Relaxed structures: LiH2AsOF6

In LiH2AsOF6, one Li atom in 4 was replaced by Mg, Mn or Ag. All runs used one cell of 44 atoms, in which the atoms and the lattice relaxed.

LiH2AsOF6 (Imma), relaxed in HSE06:
{"group": "Imma", "cell": {"a": 7.549, "b": 10.55, "c": 6.353}, "sites": [["As", "4a", 0, 0, 0], ["F", "8h", 0, 0.0386, 0.2637], ["F", "16j", 0.1626, 0.1132, 0.9548], ["H", "8h", 0, 0.1775, 0.4886], ["Li", "4d", 0.25, 0.25, 0.75], ["O", "4e", 0, 0.25, 0.5816]]}

Mg substituting for Li in LiH2AsOF6 (Imma), 1 in 4, spin-polarized, relaxed in HSE06:
44
Lattice="-3.9028 -5.303 -3.1964 3.784 -5.2555 -3.1333 -3.7992 -5.3018 9.4607" pbc="T T T"
O 0.01 -7.996 -3.651
F -2.599 -6.618 -3.501
F 2.408 -6.58 -3.457
H -0.087 -8.816 -3.144
H -0.078 -7.277 -3.008
F -0.046 -10.127 -1.671
F -0.01 -5.748 -1.678
Mg -1.951 -2.652 -1.598
Li 1.892 -2.628 -1.567
F -3.901 -5.722 -1.392
F -1.306 -11.733 -0.316
F -1.248 -4.115 -0.343
F 1.2 -4.133 -0.291
H -3.865 -8.669 -0.137
H -3.883 -7.139 -0.145
As -0.007 -5.335 -0.009
As 0 0 0
F -1.288 -9.356 0.286
F -1.26 -6.495 0.271
F 1.205 -6.523 0.309
O -3.878 -7.906 0.453
F -3.86 -10.972 1.481
Li -1.959 -7.93 1.565
F -0.058 -4.889 1.65
O -0.04 -7.954 2.678
F -5.123 -9.337 2.822
F -2.63 -6.504 2.845
F -2.658 -9.366 2.86
As -3.911 -10.526 3.14
As -3.851 -5.302 3.132
H -0.035 -8.721 3.276
H -0.053 -7.192 3.268
F -5.118 -11.727 3.422
F -2.612 -4.127 3.447
F -2.67 -11.745 3.474
F -0.017 -10.138 4.523
Li -1.9 -2.651 4.73
F -3.908 -10.112 4.809
F -3.872 -5.733 4.802
H -3.84 -8.583 6.139
H -3.831 -7.045 6.275
F -6.326 -9.281 6.588
F -1.319 -9.242 6.632
O -3.928 -7.864 6.782

Mg substituting for Li in LiH2AsOF6 (Imma), 1 in 4, spin-polarized, relaxed in PBEsol:
44
Lattice="-3.8694 -5.3227 -3.1522 3.7594 -5.2797 -3.0918 -3.7692 -5.2673 9.2416" pbc="T T T"
O -0.001 -8.011 -3.591
F -2.553 -6.646 -3.427
F 2.375 -6.613 -3.374
H -0.081 -8.823 -3.035
H -0.086 -7.253 -2.968
F -0.044 -10.188 -1.749
F -0.014 -5.675 -1.736
Mg -1.935 -2.661 -1.576
Li 1.88 -2.64 -1.546
F -3.862 -5.717 -1.323
F -1.306 -11.775 -0.325
F -1.268 -4.103 -0.292
F 1.208 -4.107 -0.257
H -3.829 -8.687 -0.2
H -3.847 -7.129 -0.217
As -0.002 -5.343 -0.029
As 0 0 0
F -1.299 -9.36 0.207
F -1.262 -6.532 0.196
F 1.231 -6.55 0.22
O -3.843 -7.909 0.396
F -3.833 -10.899 1.33
Li -1.94 -7.935 1.499
F -0.046 -4.971 1.667
O -0.036 -7.96 2.601
F -5.11 -9.32 2.777
F -2.617 -9.338 2.802
F -2.58 -6.51 2.791
As -3.877 -10.527 3.027
As -3.819 -5.295 3.045
H -0.032 -8.74 3.214
H -0.05 -7.183 3.197
F -5.087 -11.763 3.255
F -2.612 -11.767 3.29
F -2.573 -4.094 3.323
F -0.017 -10.153 4.321
Li -1.885 -2.634 4.621
F -3.865 -10.195 4.734
F -3.835 -5.682 4.747
H -3.793 -8.616 5.966
H -3.799 -7.047 6.033
F -6.255 -9.257 6.371
F -1.326 -9.224 6.425
O -3.878 -7.859 6.589

Mg substituting for Li in LiH2AsOF6 (Imma), 1 in 4, spin-polarized, relaxed in r2SCAN:
44
Lattice="-3.8034 -5.2836 -3.1156 3.7096 -5.2507 -3.0568 -3.7065 -5.2608 9.1908" pbc="T T T"
O -0.027 -7.99 -3.589
F -2.492 -6.612 -3.338
F 2.332 -6.59 -3.296
H -0.125 -8.823 -3.096
H -0.129 -7.275 -2.938
F -0.021 -10.184 -1.715
F -0.006 -5.636 -1.714
Mg -1.902 -2.642 -1.558
Li 1.855 -2.625 -1.528
F -3.799 -5.597 -1.282
F -1.287 -11.719 -0.274
F -1.246 -4.081 -0.279
H -3.761 -8.629 -0.157
F 1.212 -4.092 -0.239
H -3.776 -7.089 -0.143
As 0.005 -5.318 -0.019
As 0 0 0
F -1.272 -9.304 0.201
F -1.249 -6.498 0.203
F 1.226 -6.521 0.228
O -3.773 -7.869 0.443
F -3.762 -10.835 1.35
Li -1.9 -7.898 1.509
F -0.039 -4.96 1.668
O -0.027 -7.926 2.576
F -5.026 -9.274 2.791
F -2.552 -9.297 2.816
F -2.528 -6.491 2.817
As -3.805 -10.477 3.038
As -3.755 -5.272 3.038
H -0.025 -8.707 3.162
H -0.04 -7.167 3.176
F -5.013 -11.703 3.257
F -2.554 -11.714 3.297
F -2.513 -4.076 3.292
F -0.001 -10.198 4.301
Li -1.853 -2.63 4.595
F -3.795 -10.159 4.732
F -3.779 -5.611 4.733
H -3.671 -8.52 5.956
H -3.675 -6.972 6.114
F -6.132 -9.205 6.314
F -1.309 -9.183 6.357
O -3.773 -7.805 6.607

Mn substituting for Li in LiH2AsOF6 (Imma), 1 in 4, spin-polarized, relaxed in HSE06:
44
Lattice="-3.9491 -5.3531 -3.2313 3.8048 -5.3116 -3.1264 -3.7764 -5.3435 9.4687" pbc="T T T"
O -0.087 -8.067 -3.614
F -2.692 -6.711 -3.556
F 2.39 -6.604 -3.37
H -0.169 -8.883 -3.097
H -0.16 -7.341 -2.976
F -0.044 -10.206 -1.673
F -0.025 -5.812 -1.656
Mn -1.975 -2.677 -1.616
Li 1.902 -2.656 -1.563
F -3.886 -5.739 -1.42
F -1.29 -11.838 -0.338
F 1.204 -4.207 -0.278
H -3.881 -8.743 -0.168
H -3.902 -7.21 -0.185
F -1.246 -4.226 -0.245
As 0.018 -5.428 0.022
As 0 0 0
F -1.285 -9.469 0.299
F -1.212 -6.615 0.305
F 1.251 -6.611 0.289
O -3.903 -7.975 0.416
F -3.934 -10.991 1.419
Li -1.96 -8.004 1.555
F 0.014 -5.017 1.692
O -0.018 -8.033 2.695
F -5.172 -9.398 2.822
F -2.708 -9.393 2.806
F -2.636 -6.539 2.812
As -3.939 -10.58 3.089
As -3.863 -5.348 3.119
H -0.019 -8.798 3.295
H -0.04 -7.265 3.279
F -5.124 -11.801 3.389
F -2.675 -11.782 3.355
F -2.63 -4.171 3.449
F -0.035 -10.269 4.531
Li -1.888 -2.672 4.734
F -3.896 -10.196 4.767
F -3.877 -5.802 4.784
H -3.761 -8.667 6.087
H -3.752 -7.125 6.208
F -6.31 -9.404 6.481
F -1.229 -9.297 6.667
O -3.833 -7.942 6.725

Mn substituting for Li in LiH2AsOF6 (Imma), 1 in 4, spin-polarized, relaxed in PBEsol:
44
Lattice="-3.9597 -5.3917 -3.2062 3.7471 -5.3165 -3.0756 -3.7429 -5.3087 9.2179" pbc="T T T"
O -0.077 -8.091 -3.567
F -2.652 -6.754 -3.499
F 2.337 -6.662 -3.408
H -0.139 -8.905 -3.008
H -0.163 -7.329 -2.947
F -0.081 -10.254 -1.769
F -0.037 -5.744 -1.738
Mn -1.98 -2.696 -1.603
Li 1.874 -2.658 -1.538
F -3.948 -5.814 -1.361
F -1.346 -11.865 -0.374
H -3.914 -7.212 -0.278
F 1.189 -4.178 -0.26
H -3.874 -8.771 -0.242
F -1.287 -4.204 -0.242
As 0 -5.432 -0.023
As 0 0 0
F -1.347 -9.459 0.195
F -1.247 -6.641 0.193
F 1.246 -6.633 0.192
O -3.906 -7.987 0.343
F -3.938 -10.93 1.256
Li -1.978 -8.008 1.468
F -0.018 -5.087 1.68
O -0.05 -8.03 2.593
F -5.202 -9.384 2.744
F -2.708 -9.376 2.743
F -2.608 -6.558 2.741
As -3.955 -10.585 2.959
As -3.851 -5.35 3.006
F -5.144 -11.839 3.196
F -2.669 -11.813 3.178
H -0.041 -8.805 3.214
H -0.082 -7.245 3.178
F -2.61 -4.152 3.31
F -0.007 -10.203 4.297
Li -1.871 -2.654 4.609
F -3.919 -10.273 4.674
F -3.875 -5.763 4.705
H -3.793 -8.688 5.883
H -3.816 -7.112 5.944
F -6.293 -9.355 6.344
F -1.304 -9.263 6.435
O -3.879 -7.926 6.503

Mn substituting for Li in LiH2AsOF6 (Imma), 1 in 4, spin-polarized, relaxed in r2SCAN:
44
Lattice="-3.8412 -5.3248 -3.1423 3.7311 -5.2979 -3.0535 -3.6941 -5.2905 9.1923" pbc="T T T"
O -0.107 -8.037 -3.546
F -2.567 -6.691 -3.389
F 2.324 -6.619 -3.214
H -0.185 -8.857 -3.025
H -0.199 -7.302 -2.915
F -0.031 -10.245 -1.721
F -0.035 -5.665 -1.701
Mn -1.921 -2.662 -1.571
Li 1.866 -2.649 -1.527
F -3.76 -5.602 -1.301
F -1.271 -11.809 -0.291
H -3.772 -8.685 -0.183
H -3.788 -7.142 -0.176
F -1.24 -4.166 -0.17
F 1.22 -4.151 -0.233
As 0.03 -5.392 0.005
As 0 0 0
F -1.272 -9.4 0.218
F -1.206 -6.595 0.224
F 1.267 -6.593 0.185
O -3.791 -7.921 0.412
F -3.848 -10.834 1.295
Li -1.902 -7.957 1.498
F 0.044 -5.079 1.701
O -0.013 -7.992 2.585
F -5.071 -9.32 2.812
F -2.598 -9.318 2.773
F -2.533 -6.513 2.778
As -3.834 -10.521 2.992
As -3.768 -5.308 3.025
F -5.024 -11.763 3.23
F -2.564 -11.747 3.166
H -0.016 -8.771 3.173
H -0.032 -7.228 3.179
F -2.533 -4.104 3.287
F -0.044 -10.311 4.297
Li -1.847 -2.645 4.596
F -3.769 -10.248 4.697
F -3.773 -5.669 4.717
H -3.606 -8.612 5.912
H -3.619 -7.056 6.022
F -6.128 -9.294 6.21
F -1.238 -9.222 6.385
O -3.697 -7.876 6.542

Ag substituting for Li in LiH2AsOF6 (Imma), 1 in 4, relaxed in HSE06:
44
Lattice="-3.8849 -5.3308 -3.2359 3.8727 -5.3894 -3.1187 -3.6932 -5.4162 9.624" pbc="T T T"
O -0.213 -7.979 -3.533
F -2.893 -6.733 -3.55
H -0.212 -8.765 -2.971
H -0.177 -7.231 -2.921
F 2.506 -6.417 -2.871
F 0.103 -10.297 -1.585
F -0.07 -5.812 -1.552
F -3.504 -5.448 -1.556
Ag -1.942 -2.665 -1.618
Li 1.936 -2.695 -1.559
F -1.152 -11.937 -0.272
F 1.354 -4.305 -0.267
H -3.787 -8.809 -0.092
H -3.79 -7.275 -0.089
As 0 0 0
As 0.139 -5.482 0.133
F -1.079 -4.26 0.067
F 1.359 -6.716 0.248
F -1.136 -9.566 0.388
O -3.801 -8.042 0.496
F -1.083 -6.674 0.478
F -4.043 -10.985 1.456
Li -1.853 -8.068 1.635
F 0.338 -5.152 1.814
F -2.622 -9.462 2.792
O 0.095 -8.094 2.774
F -2.569 -6.571 2.881
F -5.064 -9.421 3.022
As -3.845 -10.654 3.136
F -2.626 -11.876 3.202
As -3.789 -5.373 3.194
H 0.084 -8.862 3.358
H 0.082 -7.327 3.361
F -5.059 -11.832 3.536
F -2.553 -4.2 3.541
F -0.201 -10.688 4.825
F -3.636 -10.324 4.821
Li -1.847 -2.708 4.812
F -3.809 -5.839 4.855
F -6.212 -9.719 6.141
H -3.528 -8.905 6.19
H -3.494 -7.372 6.24
F -0.812 -9.403 6.819
O -3.493 -8.158 6.803

Ag substituting for Li in LiH2AsOF6 (Imma), 1 in 4, relaxed in PBEsol:
44
Lattice="-3.8245 -5.3235 -3.1572 3.8251 -5.3834 -3.0558 -3.6573 -5.403 9.4046" pbc="T T T"
O -0.132 -7.977 -3.44
F -2.813 -6.744 -3.426
H -0.122 -8.774 -2.866
H -0.089 -7.212 -2.822
F 2.447 -6.422 -2.795
F 0.055 -10.324 -1.625
F -0.059 -5.743 -1.618
Ag -1.912 -2.662 -1.579
F -3.462 -5.41 -1.452
Li 1.913 -2.692 -1.528
F -1.142 -11.971 -0.215
F 1.356 -4.259 -0.245
H -3.729 -8.834 -0.107
H -3.731 -7.276 -0.13
As 0 0 0
As 0.138 -5.476 0.101
F -1.106 -4.254 0.084
F 1.385 -6.71 0.177
F -1.172 -9.563 0.374
F -1.084 -6.711 0.379
O -3.741 -8.044 0.476
F -3.98 -10.903 1.376
Li -1.828 -8.055 1.596
F 0.323 -5.207 1.815
O 0.085 -8.066 2.715
F -2.573 -9.399 2.812
F -2.485 -6.547 2.818
F -5.042 -9.4 3.014
F -2.55 -11.856 3.107
As -3.795 -10.634 3.09
As -3.741 -5.363 3.124
H 0.074 -8.834 3.322
H 0.073 -7.276 3.298
F -5.013 -11.851 3.436
F -2.515 -4.139 3.406
F -0.195 -10.7 4.643
Li -1.829 -2.702 4.702
F -3.598 -10.367 4.809
F -3.712 -5.786 4.816
F -6.103 -9.688 5.987
H -3.568 -8.898 6.013
H -3.535 -7.336 6.058
F -0.844 -9.366 6.617
O -3.525 -8.133 6.631

Ag substituting for Li in LiH2AsOF6 (Imma), 1 in 4, relaxed in r2SCAN:
44
Lattice="-3.7689 -5.2382 -3.0823 3.8089 -5.3104 -3.0087 -3.6466 -5.3502 9.2897" pbc="T T T"
O -0.141 -7.82 -3.35
F -2.796 -6.677 -3.305
H -0.135 -8.603 -2.779
H -0.105 -7.056 -2.754
F 2.444 -6.303 -2.615
F 0.12 -10.283 -1.606
F -0.156 -5.55 -1.553
Li 1.904 -2.655 -1.504
Ag -1.884 -2.619 -1.541
F -3.322 -5.209 -1.406
F 1.408 -4.223 -0.226
F -1.163 -11.782 -0.143
H -3.7 -8.67 -0.078
H -3.678 -7.127 -0.053
As 0 0 0
F 1.287 -6.66 0.145
As 0.133 -5.353 0.15
F -1.013 -4.053 0.224
F -1.095 -9.353 0.304
O -3.7 -7.907 0.52
F -1.146 -6.501 0.456
F -4.01 -10.757 1.354
Li -1.803 -7.949 1.599
F 0.403 -5.142 1.845
F -2.46 -9.398 2.743
O 0.093 -7.992 2.679
F -2.512 -6.546 2.894
F -2.594 -11.846 2.975
As -3.74 -10.546 3.049
F -4.894 -9.239 3.054
As -3.708 -5.294 3.104
H 0.071 -8.771 3.251
H 0.093 -7.229 3.277
F -2.444 -4.117 3.342
F -5.014 -11.676 3.425
F -0.285 -10.689 4.605
Li -1.823 -2.675 4.645
F -3.451 -10.349 4.751
F -3.727 -5.616 4.805
F -6.051 -9.596 5.814
H -3.502 -8.843 5.952
H -3.472 -7.296 5.978
F -0.81 -9.222 6.504
O -3.465 -8.079 6.549
